Trigonal WReS2Te2 from first principles

This crystal was built from WMoS2Te2 (P-3m1; itself made from MoS2 by substitution) by replacing Mo by Re.

r2SCAN+D3(BJ): meta-GGA DFT (VASP), gave the structure
HSE06+D3(BJ): hybrid DFT (VASP), at the r2SCAN+D3(BJ) geometry
rev-vdW-DF2: plane-wave DFT (Quantum ESPRESSO), relaxed for itself

Computing times, on virtual CPUs of a shared Intel Xeon server
Method | k-points | One run
r2SCAN+D3(BJ) (VASP) | 11×11×1 | not given
r2SCAN+D3(BJ) (GPAW) | 11×11×1 | 2.5 min on 8 CPUs
rev-vdW-DF2 (Quantum ESPRESSO) | 11×11×1 | not given
rSCAN (VASP) | 11×11×1 | not given
HSE06+D3(BJ) (VASP) | 10×10×1 | not given
One run is the wall time to compute the 12-atom cell from scratch, at fixed geometry with those k-points, plus any analysis of its bands, orbitals and charges, which differs between methods. HSE06+D3(BJ) (VASP) takes its exact exchange from every second k-point along each axis.

A machine-learned potential finds that this structure, once disturbed, distorts and gains at least 23 meV per atom. The formation energy's elemental references include the S8 molecule. HSE06+D3(BJ) tends to make a metal's bands too wide and its moments too large, so a GGA is often nearer to measurement. The density of states is a broadened average over interpolated bands, and can be 20% or more from the value at the Fermi level itself.

The crystal is trigonal (P-3m1). Its primitive cell in extended XYZ format, in Å:
12
Lattice="3.2687 0 0 -1.6344 2.8308 0 0 0 27.0098" pbc="T T T"
S 1.634 0.944 1.536
S 0 1.887 25.473
S 1.634 0.944 4.592
S 0 1.887 22.418
Re 1.634 0.944 9.803
Re 0 1.887 17.206
Te 1.634 0.944 15.274
Te 0 1.887 11.736
Te 1.634 0.944 19.135
Te 0 1.887 7.875
W 1.634 0.944 23.946
W 0 1.887 3.063

Formation energy (eV/atom): r2SCAN+D3(BJ) gives −0.323, rev-vdW-DF2 gives −0.283
Volume per atom (Å³): r2SCAN+D3(BJ) gives 20.83, rev-vdW-DF2 gives 21.00
Density of states within 0.4 eV of E_F (states/eV per atom): r2SCAN+D3(BJ) gives 0.37, HSE06+D3(BJ) gives 0.31, rev-vdW-DF2 gives 0.39

It has no band gap in r2SCAN+D3(BJ), and the states at the Fermi level are mainly Re d. It has none in HSE06+D3(BJ) either.